Monoclinic BaSrMg4As4 from first principles

BaSrMg4As4 was built from BaMg2As2 (P-3m1) by replacing 50% of the Ba by Sr in an ordered pattern.

Method
VASP relaxed the cell in r2SCAN, with PBE PAW potentials (Mg, As, Sr_sv, Ba_sv_GW), a 520 eV cutoff, Gaussian smearing of 0.02 eV. That geometry also served for the hybrid HSE06 (VASP). A copy was also relaxed with PBEsol (VASP).

Computing times, on virtual CPUs of a shared Intel Xeon server
Method | k-points | One run
r2SCAN (VASP) | 6×6×6 | not given
PBEsol (VASP) | 6×6×6 | not given
GLLB-SC (GPAW) | 6×6×6 | 6.1 min on 2 CPUs
HSE06 (VASP) | 3×3×3 | not given
HSE12 (VASP) | 3×3×3 | not given
One run is the wall time to compute the 10-atom cell from scratch, at fixed geometry with those k-points, plus any analysis of its bands, orbitals and charges, which differs between methods.

The thermal expansion is from quasi-harmonic theory to first order, for the perfect crystal. Against 74 measured crystals, r2SCAN's mean coefficient was typically 10% off, and one time in ten 30% or more. PBEsol's was no worse, at 9% and 21%. The phonons were computed in supercells, with k-meshes of their own. The learned potential's expansion is only a rough guide: typically 10% off PBEsol's, and at times a third or more.

Structure
The crystal is monoclinic, C2/m (No. 12), with a = 17.030 Å, b = 4.450 Å, c = 7.701 Å, β = 116.9°. Its sites are Mg 4i (0.1870, 0, 0.521), 4i (0.6879, 0, 0.021); As 4i (0.6344, 0, 0.297), 4i (0.1347, 0, 0.805); Sr 2a (0, 0, 0); Ba 2d (0, 1/2, 1/2).

Properties
Property | r2SCAN | HSE06 | PBEsol
Band gap (eV) | 1.56 | 1.81 | 1.13
Formation energy (eV/atom) | −1.156 | n/a | −0.953
Volume per atom (Å³) | 26.03 | n/a | 25.56
Mean linear thermal expansion coefficient at 300 K (10⁻⁶/K) | 12.5 | n/a | 13.2

In r2SCAN the gap is indirect; the valence edge is mainly As p. GLLB-SC in the program GPAW disagrees on the band gap, giving 2.46 eV.

Stability
At 0 K, r2SCAN finds no imaginary vibration at the zone centre. Its r2SCAN energy of mixing from BaMg2As2 and SrMg2As2 in the P-3m1 structure is +6 meV/atom.